Tetragonal Ag2Cu5 from first principles

The starting structure is a calculated one from the Open Quantum Materials Database.

Method
r2SCAN: meta-GGA DFT (our DFT code), gave the structure
PBEsol: plane-wave DFT (our DFT code), relaxed for itself
MACE-MPA-0: machine-learned potential, relaxed for itself

Computing times, on virtual CPUs of a shared AMD EPYC server
Method | k-points | One run
r2SCAN (our DFT code) | 13×13×13 | 2.5 min on 1 CPU
r2SCAN (VASP) | 13×13×13 | not given
PBEsol (our DFT code) | 13×13×13 | 78 s on 1 CPU
OFR2 (VASP) | 13×13×13 | not given
MGGAC (VASP) | 13×13×13 | not given
r2SCAN (our DFT code, second run) | 13×13×13 | 81 s on 1 CPU
HSE06 (our DFT code) | 12×12×12 | 63 s on 16 CPUs
MACE-MPA-0 | n/a | under 1 s on 1 CPU
One run is the wall time to compute the 7-atom cell from scratch, at fixed geometry with those k-points, plus any analysis of its bands, orbitals and charges, which differs between methods.

The density of states is a broadened average over interpolated bands, and can be 20% or more from the value at the Fermi level itself.

Structure
The crystal is tetragonal (I4/mmm). Its primitive cell in extended XYZ format, in Å:
7
Lattice="0 -2.7859 0 -2.7859 0 0 1.3929 -1.3929 -11.8508" pbc="T T T"
Cu 0 0 0
Cu -1.393 -1.393 -8.875
Cu 0 -2.786 -2.976
Cu -1.393 -1.393 -1.49
Cu 0 -2.786 -10.361
Ag -1.393 -1.393 -4.835
Ag 0 -2.786 -7.016

Properties
Property | r2SCAN | PBEsol | MACE-MPA-0
Formation energy (eV/atom) | 0.059 | 0.054 | 0.053
Volume per atom (Å³) | 13.14 | 12.88 | 13.79
Bulk modulus (GPa) | n/a | 148 | 110
Density of states at E_F (states/eV per atom) | 0.28 | 0.30 | n/a
Highest phonon at Γ (cm⁻¹) | n/a | 247 | 221

It has no band gap in r2SCAN. It has none in HSE06 either.

Stability
At 0 K, PBEsol finds no imaginary vibration at the zone centre. In r2SCAN it is unstable against its elements.